Cubic NaBa2O6Cl from first principles

NaBa2O6Cl was built from NaSr2O6I (Fm-3m) by replacing I by Cl, then replacing Sr by Ba.

Method
We optimised the atoms and lattice with plane-wave PBEsol in VASP, keeping the symmetry. We then ran the hybrid HSE06@PBE (GPAW) and r2SCAN (GPAW) on the result. For comparison we relaxed it with the machine-learned potential MACE-MPA-0.

Computing times, on virtual CPUs of a shared server
Method | k-points | One run
PBEsol (VASP) | 6×6×6 | not given
r2SCAN (GPAW) | 6×6×6 | 7.1 min on 2 CPUs
HSE06@PBE (GPAW) | 3×3×3 | 2.2 min on 2 CPUs
MACE-MPA-0 | n/a | under 1 s on 1 CPU
One run is the wall time to compute the 10-atom cell from scratch, at fixed geometry with those k-points, plus any analysis of its bands, orbitals and charges, which differs between methods.

Structure
{"space_group": "Fm-3m (No. 225)", "abc_angstrom": [8.036, 8.036, 8.036], "angles": [90, 90, 90], "sites": [["O", "24e", 0, 0, 0.2112], ["Na", "4b", 0, 0, 0.5], ["Ba", "8c", 0.25, 0.25, 0.25], ["Cl", "4a", 0, 0, 0]]}

Na has 6 O at 2.32 Å; Cl has 6 O at 1.70 Å.

Stability
At 0 K, PBEsol finds no imaginary vibration at the zone centre, though MACE-MPA-0 finds it unstable, with imaginary vibration at the zone centre (down to 334i cm⁻¹).

Properties
Property | Method and value
Band gap (eV) | PBEsol gives 0.84, HSE06@PBE gives 2.83, r2SCAN gives 1.49
Formation energy (eV/atom) | PBEsol gives −1.375, MACE-MPA-0 gives −1.158
Volume per atom (Å³) | PBEsol gives 12.97, MACE-MPA-0 gives 15.49
Bulk modulus (GPa) | PBEsol gives 94
Harmonic-mean electron mass (m_e) | PBEsol gives 0.509
Shear modulus (GPa) | PBEsol gives 54

In PBEsol the gap is direct; the valence edge is mainly O p; the conduction edge is mainly O p and Cl s. In Quantum ESPRESSO, PBEsol gives a band gap of 0.94 eV.